In2Ga3AlN6 (Cm)

The starting structure is that of InN (P6_3mc), with 1/2 of the In replaced by Ga and 1/6 of the In replaced by Al in one ordered arrangement.

Method
We optimised the atoms and lattice with plane-wave PBEsol in VASP, keeping the symmetry. We then ran the hybrid HSE06@PBE (GPAW) on the result. For comparison we relaxed it with the machine-learned potential SevenNet-l3i5.

Computing times, on virtual CPUs of a shared server
Method | k-points | One run
PBEsol (VASP) | 8×8×4 | not given
revTPSS (VASP) | 8×8×4 | not given
HSE06@PBE (GPAW) | 5×5×2 | 15 min on 4 CPUs
SevenNet-l3i5 | n/a | 1.5 s on 1 CPU
One run is the wall time to compute the 12-atom cell from scratch, at fixed geometry with those k-points, plus any analysis of its bands, orbitals and charges, which differs between methods.

Structure
The crystal is monoclinic (Cm). Its primitive cell in extended XYZ format, in Å:
12
Lattice="0.8574 -3.1599 0 5.3933 3.1597 -0.0001 -1.9764 -0.5363 7.5871" pbc="T T T"
N 2.829 -0.929 6.05
N 2.498 0.678 0.951
N 0.348 -1.602 1.318
N 4.285 -0.534 3.252
N 1.172 0.318 3.635
N -0.209 -1.753 5.577
Al 0.84 0.228 1.78
Ga 3.981 1.08 2.172
Ga 2.561 -1.001 4.141
Ga -0.522 -0.142 4.532
In 1.125 -1.391 7.195
In 3.469 0.941 6.742

Stability
At 0 K, SevenNet-l3i5 finds no imaginary vibration in a supercell of 24 atoms.

Properties
Property | Method and value
Band gap (eV) | PBEsol gives 1.02, HSE06@PBE gives 2.15
Formation energy (eV/atom) | PBEsol gives −0.519, SevenNet-l3i5 gives −0.421
Volume per atom (Å³) | PBEsol gives 12.49, SevenNet-l3i5 gives 12.91
Bulk modulus (GPa) | SevenNet-l3i5 gives 154
Harmonic-mean electron mass (m_e) | PBEsol gives 0.130

In PBEsol the gap is direct; the valence edge is mainly N p; the conduction edge is mainly N s and Ga s. The tight-binding model GFN1-xTB disagrees on the bulk modulus, giving 91 GPa.